Relaxed structures: Ir2NiCuAl2

A uniaxial stress strained Ir2NiCuAl2 along [110]. Positive strain is tensile. The atoms and the rest of the lattice relaxed, so that the only stress is the imposed one.

Ir2NiCuAl2 (P4mm), relaxed in r2SCAN (VASP):
{"group": "P4mm", "cell": {"a": 2.97, "c": 17.282}, "sites": [["Al", "1a", 0, 0, 0.0041], ["Al", "1a", 0, 0, 0.1652], ["Al", "1a", 0, 0, 0.3417], ["Al", "1a", 0, 0, 0.6618], ["Cu", "1a", 0, 0, 0.4892], ["Cu", "1a", 0, 0, 0.8351], ["Ir", "1b", 0.5, 0.5, 0.2516], ["Ir", "1b", 0.5, 0.5, 0.5765], ["Ir", "1b", 0.5, 0.5, 0.7469], ["Ir", "1b", 0.5, 0.5, 0.925], ["Ni", "1b", 0.5, 0.5, 0.0875], ["Ni", "1b", 0.5, 0.5, 0.4156]]}

Ir2NiCuAl2 (P4mm), -1.2% uniaxial strain along [110], relaxed in r2SCAN (VASP):
{"group": "Cmm2", "cell": {"a": 4.149, "b": 4.202, "c": 17.39}, "sites": [["Al", "2a", 0, 0, 0.3384], ["Al", "2a", 0, 0, 0.6585], ["Al", "2a", 0, 0, 0.8348], ["Al", "2a", 0, 0, 0.9953], ["Cu", "2a", 0, 0, 0.1648], ["Cu", "2a", 0, 0, 0.5111], ["Ir", "2b", 0, 0.5, 0.0746], ["Ir", "2b", 0, 0.5, 0.2534], ["Ir", "2b", 0, 0.5, 0.4235], ["Ir", "2b", 0, 0.5, 0.7484], ["Ni", "2b", 0, 0.5, 0.5848], ["Ni", "2b", 0, 0.5, 0.9123]]}

Ir2NiCuAl2 (P4mm), -1.2% uniaxial strain along [110], relaxed in PBEsol (Quantum ESPRESSO):
{"group": "Cmm2", "cell": {"a": 4.142, "b": 4.193, "c": 17.313}, "sites": [["Al", "2a", 0, 0, 0.3381], ["Al", "2a", 0, 0, 0.6581], ["Al", "2a", 0, 0, 0.8349], ["Al", "2a", 0, 0, 0.9957], ["Cu", "2a", 0, 0, 0.165], ["Cu", "2a", 0, 0, 0.5107], ["Ir", "2b", 0, 0.5, 0.0758], ["Ir", "2b", 0, 0.5, 0.2526], ["Ir", "2b", 0, 0.5, 0.4237], ["Ir", "2b", 0, 0.5, 0.7483], ["Ni", "2b", 0, 0.5, 0.5843], ["Ni", "2b", 0, 0.5, 0.9127]]}

Ir2NiCuAl2 (P4mm), -2.4% uniaxial strain along [110], relaxed in r2SCAN (VASP):
{"group": "Cmm2", "cell": {"a": 4.099, "b": 4.205, "c": 17.509}, "sites": [["Al", "2a", 0, 0, 0.3385], ["Al", "2a", 0, 0, 0.6588], ["Al", "2a", 0, 0, 0.8347], ["Al", "2a", 0, 0, 0.9947], ["Cu", "2a", 0, 0, 0.1646], ["Cu", "2a", 0, 0, 0.5114], ["Ir", "2b", 0, 0.5, 0.0742], ["Ir", "2b", 0, 0.5, 0.2537], ["Ir", "2b", 0, 0.5, 0.4236], ["Ir", "2b", 0, 0.5, 0.7485], ["Ni", "2b", 0, 0.5, 0.5853], ["Ni", "2b", 0, 0.5, 0.9121]]}

Ir2NiCuAl2 (P4mm), -2.4% uniaxial strain along [110], relaxed in PBEsol (Quantum ESPRESSO):
{"group": "Cmm2", "cell": {"a": 4.092, "b": 4.193, "c": 17.444}, "sites": [["Al", "2a", 0, 0, 0.3383], ["Al", "2a", 0, 0, 0.6583], ["Al", "2a", 0, 0, 0.8349], ["Al", "2a", 0, 0, 0.9951], ["Cu", "2a", 0, 0, 0.1648], ["Cu", "2a", 0, 0, 0.511], ["Ir", "2b", 0, 0.5, 0.0754], ["Ir", "2b", 0, 0.5, 0.2529], ["Ir", "2b", 0, 0.5, 0.4238], ["Ir", "2b", 0, 0.5, 0.7483], ["Ni", "2b", 0, 0.5, 0.5847], ["Ni", "2b", 0, 0.5, 0.9125]]}

Ir2NiCuAl2 (P4mm), -3.6% uniaxial strain along [110], relaxed in r2SCAN (VASP):
{"group": "Cmm2", "cell": {"a": 4.049, "b": 4.208, "c": 17.645}, "sites": [["Al", "2a", 0, 0, 0.3385], ["Al", "2a", 0, 0, 0.6592], ["Al", "2a", 0, 0, 0.8347], ["Al", "2a", 0, 0, 0.9941], ["Cu", "2a", 0, 0, 0.1644], ["Cu", "2a", 0, 0, 0.5117], ["Ir", "2b", 0, 0.5, 0.0737], ["Ir", "2b", 0, 0.5, 0.2538], ["Ir", "2b", 0, 0.5, 0.4236], ["Ir", "2b", 0, 0.5, 0.7485], ["Ni", "2b", 0, 0.5, 0.5858], ["Ni", "2b", 0, 0.5, 0.912]]}

Ir2NiCuAl2 (P4mm), -3.6% uniaxial strain along [110], relaxed in PBEsol (Quantum ESPRESSO):
{"group": "Cmm2", "cell": {"a": 4.042, "b": 4.193, "c": 17.594}, "sites": [["Al", "2a", 0, 0, 0.3384], ["Al", "2a", 0, 0, 0.6586], ["Al", "2a", 0, 0, 0.8348], ["Al", "2a", 0, 0, 0.9944], ["Cu", "2a", 0, 0, 0.1646], ["Cu", "2a", 0, 0, 0.5113], ["Ir", "2b", 0, 0.5, 0.0749], ["Ir", "2b", 0, 0.5, 0.2531], ["Ir", "2b", 0, 0.5, 0.4239], ["Ir", "2b", 0, 0.5, 0.7483], ["Ni", "2b", 0, 0.5, 0.5852], ["Ni", "2b", 0, 0.5, 0.9123]]}

Ir2NiCuAl2 (P4mm), -3.6% uniaxial strain along [110], other dimensions held, relaxed in r2SCAN (VASP):
{"group": "Cmm2", "cell": {"a": 4.049, "b": 4.2, "c": 17.282}, "sites": [["Al", "2a", 0, 0, 0.3385], ["Al", "2a", 0, 0, 0.6586], ["Al", "2a", 0, 0, 0.835], ["Al", "2a", 0, 0, 0.9942], ["Cu", "2a", 0, 0, 0.1645], ["Cu", "2a", 0, 0, 0.5117], ["Ir", "2b", 0, 0.5, 0.0744], ["Ir", "2b", 0, 0.5, 0.2533], ["Ir", "2b", 0, 0.5, 0.424], ["Ir", "2b", 0, 0.5, 0.7484], ["Ni", "2b", 0, 0.5, 0.5852], ["Ni", "2b", 0, 0.5, 0.9122]]}

Ir2NiCuAl2 (P4mm), -3.6% uniaxial strain along [110], other dimensions held, relaxed in PBEsol (Quantum ESPRESSO):
{"group": "Cmm2", "cell": {"a": 4.042, "b": 4.192, "c": 17.197}, "sites": [["Al", "2a", 0, 0, 0.3383], ["Al", "2a", 0, 0, 0.6582], ["Al", "2a", 0, 0, 0.8352], ["Al", "2a", 0, 0, 0.9946], ["Cu", "2a", 0, 0, 0.1647], ["Cu", "2a", 0, 0, 0.5113], ["Ir", "2b", 0, 0.5, 0.0755], ["Ir", "2b", 0, 0.5, 0.2526], ["Ir", "2b", 0, 0.5, 0.4241], ["Ir", "2b", 0, 0.5, 0.7483], ["Ni", "2b", 0, 0.5, 0.5846], ["Ni", "2b", 0, 0.5, 0.9126]]}
